Relaxed structures: TaCo3

A uniaxial stress strained TaCo3 along [111]. Positive strain is tensile. The atoms and the rest of the lattice relaxed, so that the only stress is the imposed one.

TaCo3 (Pm-3m), relaxed in LDA (GPAW):
{"group": "Pm-3m", "cell": {"a": 3.56}, "sites": [["Co", "3c", 0, 0.5, 0.5], ["Ta", "1a", 0, 0, 0]]}

TaCo3 (Pm-3m), relaxed in rMS-RPBEl (VASP):
{"group": "Pm-3m", "cell": {"a": 3.601}, "sites": [["Co", "3c", 0, 0.5, 0.5], ["Ta", "1a", 0, 0, 0]]}

TaCo3 (Pm-3m), -3% uniaxial strain along [111], relaxed in r2SCAN (VASP):
{"group": "R-3m", "cell": {"a": 5.131, "c": 6.052}, "sites": [["Co", "9e", 0, 0.5, 0], ["Ta", "3a", 0, 0, 0]]}

TaCo3 (Pm-3m), -3% uniaxial strain along [111], relaxed in PBEsol (VASP):
{"group": "R-3m", "cell": {"a": 5.111, "c": 6.028}, "sites": [["Co", "9e", 0, 0.5, 0], ["Ta", "3a", 0, 0, 0]]}

TaCo3 (Pm-3m), -3% uniaxial strain along [111], relaxed in rMS-RPBEl (VASP):
{"group": "R-3m", "cell": {"a": 5.128, "c": 6.051}, "sites": [["Co", "9e", 0, 0.5, 0], ["Ta", "3a", 0, 0, 0]]}

TaCo3 (Pm-3m), -1.5% uniaxial strain along [111], relaxed in r2SCAN (VASP):
{"group": "R-3m", "cell": {"a": 5.112, "c": 6.146}, "sites": [["Co", "9e", 0, 0.5, 0], ["Ta", "3a", 0, 0, 0]]}

TaCo3 (Pm-3m), -1.5% uniaxial strain along [111], relaxed in PBEsol (VASP):
{"group": "R-3m", "cell": {"a": 5.091, "c": 6.121}, "sites": [["Co", "9e", 0, 0.5, 0], ["Ta", "3a", 0, 0, 0]]}

TaCo3 (Pm-3m), -1.5% uniaxial strain along [111], relaxed in rMS-RPBEl (VASP):
{"group": "R-3m", "cell": {"a": 5.11, "c": 6.144}, "sites": [["Co", "9e", 0, 0.5, 0], ["Ta", "3a", 0, 0, 0]]}

TaCo3 (Pm-3m), +1.5% uniaxial strain along [111], relaxed in r2SCAN (VASP):
{"group": "R-3m", "cell": {"a": 5.079, "c": 6.333}, "sites": [["Co", "9e", 0, 0.5, 0], ["Ta", "3a", 0, 0, 0]]}

TaCo3 (Pm-3m), +1.5% uniaxial strain along [111], relaxed in PBEsol (VASP):
{"group": "R-3m", "cell": {"a": 5.058, "c": 6.307}, "sites": [["Co", "9e", 0, 0.5, 0], ["Ta", "3a", 0, 0, 0]]}

TaCo3 (Pm-3m), +1.5% uniaxial strain along [111], relaxed in rMS-RPBEl (VASP):
{"group": "R-3m", "cell": {"a": 5.078, "c": 6.331}, "sites": [["Co", "9e", 0, 0.5, 0], ["Ta", "3a", 0, 0, 0]]}

TaCo3 (Pm-3m), +3% uniaxial strain along [111], relaxed in r2SCAN (VASP):
{"group": "R-3m", "cell": {"a": 5.065, "c": 6.427}, "sites": [["Co", "9e", 0, 0.5, 0], ["Ta", "3a", 0, 0, 0]]}

TaCo3 (Pm-3m), +3% uniaxial strain along [111], relaxed in PBEsol (VASP):
{"group": "R-3m", "cell": {"a": 5.043, "c": 6.4}, "sites": [["Co", "9e", 0, 0.5, 0], ["Ta", "3a", 0, 0, 0]]}

TaCo3 (Pm-3m), +3% uniaxial strain along [111], relaxed in LDA (GPAW):
{"group": "R-3m", "cell": {"a": 5.004, "c": 6.352}, "sites": [["Co", "9e", 0, 0.5, 0], ["Ta", "3a", 0, 0, 0]]}

TaCo3 (Pm-3m), +3% uniaxial strain along [111], relaxed in rMS-RPBEl (VASP):
{"group": "R-3m", "cell": {"a": 5.064, "c": 6.425}, "sites": [["Co", "9e", 0, 0.5, 0], ["Ta", "3a", 0, 0, 0]]}

TaCo3 (Pm-3m), +3% uniaxial strain along [111], other dimensions held, relaxed in r2SCAN (VASP):
{"group": "R-3m", "cell": {"a": 5.095, "c": 6.427}, "sites": [["Co", "9e", 0, 0.5, 0], ["Ta", "3a", 0, 0, 0]]}

TaCo3 (Pm-3m), +3% uniaxial strain along [111], other dimensions held, relaxed in PBEsol (VASP):
{"group": "R-3m", "cell": {"a": 5.074, "c": 6.4}, "sites": [["Co", "9e", 0, 0.5, 0], ["Ta", "3a", 0, 0, 0]]}

TaCo3 (Pm-3m), +3% uniaxial strain along [111], other dimensions held, relaxed in rMS-RPBEl (VASP):
{"group": "R-3m", "cell": {"a": 5.093, "c": 6.425}, "sites": [["Co", "9e", 0, 0.5, 0], ["Ta", "3a", 0, 0, 0]]}
